Crystal record: Y2AlBN4 (P-6m2)

This crystal was built from In2AlBN4 (P-6m2; itself made from AlN by substitution) by replacing In by Y.

VASP relaxed the cell in r2SCAN, with PBE PAW potentials (B, N, Al, Y_sv), a 520 eV cutoff, Gaussian smearing of 0.1 eV. That geometry also served for the hybrid HSE06 (VASP) and RPA@r2SCAN (VASP). A copy was also relaxed with PBEsol (VASP).

Computing times, on virtual CPUs of a shared AMD EPYC server
Method | k-points | One run
r2SCAN (VASP) | 13×13×5 | not given
r2SCAN (GPAW) | 13×13×5 | 5.1 min on 8 CPUs
PBEsol (VASP) | 13×13×5 | not given
LAK (VASP) | 13×13×5 | not given
HSE06 (VASP) | 12×12×6 | not given
RPA@r2SCAN (VASP) | n/a | not given
One run is the wall time to compute the 8-atom cell from scratch, at fixed geometry with those k-points, plus any analysis of its bands, orbitals and charges, which differs between methods. HSE06 (VASP) takes its exact exchange from every second k-point along each axis. The RPA's time for a cell covers about twenty starts of its program, on the primitive cell and several k-meshes, which count as one run.

A machine-learned potential finds that this structure, once disturbed, distorts and gains at least 730 meV per atom. The RPA's numerical error is about 5 meV per atom in a crystal with a clear gap and 15 in one without, or at times three times that, so it doesn't resolve smaller differences. HSE06 tends to make a metal's bands too wide and its moments too large, so a GGA is often nearer to measurement. The density of states is a broadened average over interpolated bands, and can be 20% or more from the value at the Fermi level itself.

Hexagonal, P-6m2 (No. 187), with a = 3.713 Å, c = 9.731 Å
B 1e (2/3, 1/3, 0)
N 2i (2/3, 1/3, 0.150), 1a (0, 0, 0), 1b (0, 0, 1/2)
Al 1f (2/3, 1/3, 1/2)
Y 2g (0, 0, 0.216)

Formation energy (eV/atom): r2SCAN gives −0.537, PBEsol gives −0.520, RPA@r2SCAN gives −0.409
Volume per atom (Å³): r2SCAN gives 14.52, PBEsol gives 13.98
Density of states at E_F (states/eV per atom): r2SCAN gives 0.52, HSE06 gives 0.38, PBEsol gives 0.51

It has no band gap in r2SCAN. It has none in HSE06 either.

At 0 K, the machine-learned potential SevenNet-0 finds it unstable, with imaginary vibration at the zone centre (down to 554i cm⁻¹).